Relaxed structures: TiW

In TiW, every Ti atom was replaced by Si, Sc or Hf. Each began in the structure of TiW, and the atoms and the lattice relaxed within its symmetry.

TiW (P4/nmm), relaxed in SG4 (VASP):
{"group": "P4/nmm", "origin": 2, "cell": {"a": 3.149, "c": 6.451}, "sites": [["Ti", "2c", 0.25, 0.25, 0.8629], ["W", "2c", 0.25, 0.25, 0.3824]]}

TiW (P4/nmm), relaxed in rSCAN (VASP):
{"group": "P4/nmm", "origin": 2, "cell": {"a": 3.15, "c": 6.524}, "sites": [["Ti", "2c", 0.25, 0.25, 0.8598], ["W", "2c", 0.25, 0.25, 0.3848]]}

TiW (P4/nmm), relaxed in HSE06 (our DFT code):
{"group": "P4/nmm", "origin": 2, "cell": {"a": 3.156, "c": 6.548}, "sites": [["Ti", "2c", 0.25, 0.25, 0.8572], ["W", "2c", 0.25, 0.25, 0.384]]}

TiW (P4/nmm), relaxed in HSE12s (our DFT code):
{"group": "P4/nmm", "origin": 2, "cell": {"a": 3.155, "c": 6.541}, "sites": [["Ti", "2c", 0.25, 0.25, 0.8569], ["W", "2c", 0.25, 0.25, 0.3843]]}

TiW (P4/nmm), relaxed in optB88-vdW (CP2K):
{"group": "P4/nmm", "origin": 2, "cell": {"a": 3.171, "c": 6.506}, "sites": [["Ti", "2c", 0.25, 0.25, 0.8634], ["W", "2c", 0.25, 0.25, 0.3827]]}

SiW (P4/nmm), relaxed in rSCAN (VASP):
{"group": "P4/nmm", "origin": 2, "cell": {"a": 3.166, "c": 5.56}, "sites": [["Si", "2c", 0.25, 0.25, 0.8748], ["W", "2c", 0.25, 0.25, 0.35]]}

SiW (P4/nmm), relaxed in HSE12s (our DFT code):
{"group": "P4/nmm", "origin": 2, "cell": {"a": 3.159, "c": 5.553}, "sites": [["Si", "2c", 0.25, 0.25, 0.8745], ["W", "2c", 0.25, 0.25, 0.3502]]}

SiW (P4/nmm), relaxed in optB88-vdW (CP2K):
{"group": "P4/nmm", "origin": 2, "cell": {"a": 3.197, "c": 5.618}, "sites": [["Si", "2c", 0.25, 0.25, 0.8727], ["W", "2c", 0.25, 0.25, 0.3499]]}

ScW (P4/nmm), relaxed in LDA (Quantum ESPRESSO):
{"group": "P4/nmm", "origin": 2, "cell": {"a": 3.173, "c": 7.366}, "sites": [["Sc", "2c", 0.25, 0.25, 0.8298], ["W", "2c", 0.25, 0.25, 0.4047]]}

ScW (P4/nmm), relaxed in rSCAN (VASP):
{"group": "P4/nmm", "origin": 2, "cell": {"a": 3.222, "c": 7.573}, "sites": [["Sc", "2c", 0.25, 0.25, 0.8256], ["W", "2c", 0.25, 0.25, 0.4093]]}

ScW (P4/nmm), relaxed in HSE06 (our DFT code):
{"group": "P4/nmm", "origin": 2, "cell": {"a": 3.235, "c": 7.563}, "sites": [["Sc", "2c", 0.25, 0.25, 0.8254], ["W", "2c", 0.25, 0.25, 0.4088]]}

ScW (P4/nmm), relaxed in HSE12s (our DFT code):
{"group": "P4/nmm", "origin": 2, "cell": {"a": 3.236, "c": 7.563}, "sites": [["Sc", "2c", 0.25, 0.25, 0.8256], ["W", "2c", 0.25, 0.25, 0.4092]]}

ScW (P4/nmm), relaxed in optB88-vdW (CP2K):
{"group": "P4/nmm", "origin": 2, "cell": {"a": 3.233, "c": 7.508}, "sites": [["Sc", "2c", 0.25, 0.25, 0.8291], ["W", "2c", 0.25, 0.25, 0.406]]}

HfW (P4/nmm), relaxed in r2SCAN (our DFT code):
{"group": "P4/nmm", "origin": 2, "cell": {"a": 3.228, "c": 7.183}, "sites": [["Hf", "2c", 0.25, 0.25, 0.8516], ["W", "2c", 0.25, 0.25, 0.4004]]}

HfW (P4/nmm), relaxed in PBEsol (our DFT code):
{"group": "P4/nmm", "origin": 2, "cell": {"a": 3.206, "c": 7.085}, "sites": [["Hf", "2c", 0.25, 0.25, 0.8537], ["W", "2c", 0.25, 0.25, 0.3986]]}

HfW (P4/nmm), relaxed in SG4 (VASP):
{"group": "P4/nmm", "origin": 2, "cell": {"a": 3.212, "c": 7.093}, "sites": [["Hf", "2c", 0.25, 0.25, 0.8531], ["W", "2c", 0.25, 0.25, 0.3984]]}

HfW (P4/nmm), relaxed in LDA (Quantum ESPRESSO):
{"group": "P4/nmm", "origin": 2, "cell": {"a": 3.182, "c": 6.997}, "sites": [["Hf", "2c", 0.25, 0.25, 0.8549], ["W", "2c", 0.25, 0.25, 0.3973]]}

HfW (P4/nmm), relaxed in rSCAN (VASP):
{"group": "P4/nmm", "origin": 2, "cell": {"a": 3.212, "c": 7.183}, "sites": [["Hf", "2c", 0.25, 0.25, 0.8514], ["W", "2c", 0.25, 0.25, 0.4014]]}

HfW (P4/nmm), relaxed in HSE06 (our DFT code):
{"group": "P4/nmm", "origin": 2, "cell": {"a": 3.227, "c": 7.249}, "sites": [["Hf", "2c", 0.25, 0.25, 0.8482], ["W", "2c", 0.25, 0.25, 0.4016]]}

HfW (P4/nmm), relaxed in HSE12s (our DFT code):
{"group": "P4/nmm", "origin": 2, "cell": {"a": 3.228, "c": 7.26}, "sites": [["Hf", "2c", 0.25, 0.25, 0.8474], ["W", "2c", 0.25, 0.25, 0.4021]]}

HfW (P4/nmm), relaxed in optB88-vdW (CP2K):
{"group": "P4/nmm", "origin": 2, "cell": {"a": 3.236, "c": 7.2}, "sites": [["Hf", "2c", 0.25, 0.25, 0.8517], ["W", "2c", 0.25, 0.25, 0.3997]]}

ScW (P4/nmm), held on the lattice of TiW, relaxed in r2SCAN (our DFT code):
{"group": "P4/nmm", "origin": 2, "cell": {"a": 3.166, "c": 6.513}, "sites": [["Sc", "2c", 0.25, 0.25, 0.8513], ["W", "2c", 0.25, 0.25, 0.3933]]}

ScW (P4/nmm), held on the lattice of TiW, relaxed in PBEsol (our DFT code):
{"group": "P4/nmm", "origin": 2, "cell": {"a": 3.143, "c": 6.445}, "sites": [["Sc", "2c", 0.25, 0.25, 0.8535], ["W", "2c", 0.25, 0.25, 0.3917]]}

ScW (P4/nmm), held on the lattice of TiW, relaxed in LDA (Quantum ESPRESSO):
{"group": "P4/nmm", "origin": 2, "cell": {"a": 3.119, "c": 6.365}, "sites": [["Sc", "2c", 0.25, 0.25, 0.8554], ["W", "2c", 0.25, 0.25, 0.3903]]}

ScW (P4/nmm), held on the lattice of TiW, relaxed in rSCAN (VASP):
{"group": "P4/nmm", "origin": 2, "cell": {"a": 3.15, "c": 6.521}, "sites": [["Sc", "2c", 0.25, 0.25, 0.8508], ["W", "2c", 0.25, 0.25, 0.3941]]}

ScW (P4/nmm), held on the lattice of TiW, relaxed in HSE06 (our DFT code):
{"group": "P4/nmm", "origin": 2, "cell": {"a": 3.157, "c": 6.546}, "sites": [["Sc", "2c", 0.25, 0.25, 0.8485], ["W", "2c", 0.25, 0.25, 0.3946]]}

ScW (P4/nmm), held on the lattice of TiW, relaxed in HSE12s (our DFT code):
{"group": "P4/nmm", "origin": 2, "cell": {"a": 3.155, "c": 6.54}, "sites": [["Sc", "2c", 0.25, 0.25, 0.8485], ["W", "2c", 0.25, 0.25, 0.3951]]}

ScW (P4/nmm), held on the lattice of TiW, relaxed in optB88-vdW (CP2K):
{"group": "P4/nmm", "origin": 2, "cell": {"a": 3.171, "c": 6.507}, "sites": [["Sc", "2c", 0.25, 0.25, 0.8534], ["W", "2c", 0.25, 0.25, 0.3919]]}
